VIrCoNi (Pmmm)

VIrCoNi was built from VRuCoPt (Pmmm) by replacing Pt by Ni, then replacing Ru by Ir.

Structure relaxed by PBEsol in the program VASP. Relaxed separately: the machine-learned potential MACE-MPA-0.

Computing times, on virtual CPUs of a shared AMD EPYC server
Method | k-points | One run
PBEsol (VASP) | 11×12×11 | not given
mBEEF (VASP) | 11×12×11 | not given
r2SCAN (our DFT code) | 11×12×11 | 2.8 min on 2 CPUs
MACE-MPA-0 | n/a | under 1 s on 1 CPU
PBEsol+DMFT (w2dynamics) | 16×14×14 | not given
One run is the wall time to compute the 4-atom cell from scratch, at fixed geometry with those k-points, plus any analysis of its bands, orbitals and charges, which differs between methods. DMFT's k-points and times are for primitive cells, which can have fewer atoms, and one run covers its bands and all the iterations of its loop.

The anisotropy is the energy with the spins across an axis, as a mean over such directions, less that with them along it. Here that axis is the orthorhombic axis of 3.64 Å. It is the spin-orbit part alone, with no dipolar or shape energy, for a perfectly ordered crystal at 0 K, from the magnetic force theorem on a finer k-mesh than the one listed (in the first method, 18×18×18). In tests on 17 metals, PBEsol gave the measured sign for 16, but came within a factor of two for only 10. Bulk VIrCoNi was computed with parallel spins. At its relaxed geometry under PBEsol, the lower of two antiparallel starts ends about 30 meV per magnetic atom higher, and no other order was tried.

The crystal is orthorhombic (Pmmm). Its primitive cell in fractional coordinates:
a, b, c = 3.63, 3.547, 3.644 Å; α, β, γ = 90°, 90°, 90°
V 0 0 0
Co 0 0.5 0.5
Ir 0.5 0.5 0
Ni 0.5 0 0.5

At 0 K, PBEsol finds no imaginary vibration at the zone centre.

Formation energy (eV/atom): PBEsol gives −0.324, MACE-MPA-0 gives −0.306
Spin moment per atom (μB): PBEsol gives 0.18
Volume per atom (Å³): PBEsol gives 11.73, MACE-MPA-0 gives 12.28
Magnetocrystalline anisotropy (positive for an easy axis), in meV/atom: PBEsol gives −0.047

It has no band gap in PBEsol, and the states at the Fermi level are mainly Co d and V d. With levels on about a quarter more k-points along each axis than its usual fine mesh, PBEsol gives a magnetocrystalline anisotropy (positive for an easy axis) of −0.029 meV/atom. The hybrid HISS in our DFT code has no result, as its electronic state failed the program's own checks. The hybrid HSE06 in our DFT code has no result, as its electronic state failed the program's own checks. Dynamical mean-field theory (PBEsol+DMFT in w2dynamics; U = 7.3 eV and J = 0.88 eV on Co d; U = 8.5 eV and J = 0.93 eV on Ni d; U = 4.9 eV and J = 0.64 eV on V d) describes the paramagnet at 600 K. Such results depend on U and J. The paramagnet is a Fermi liquid. It has a mass enhancement of 1.6 and no large unscreened d moment.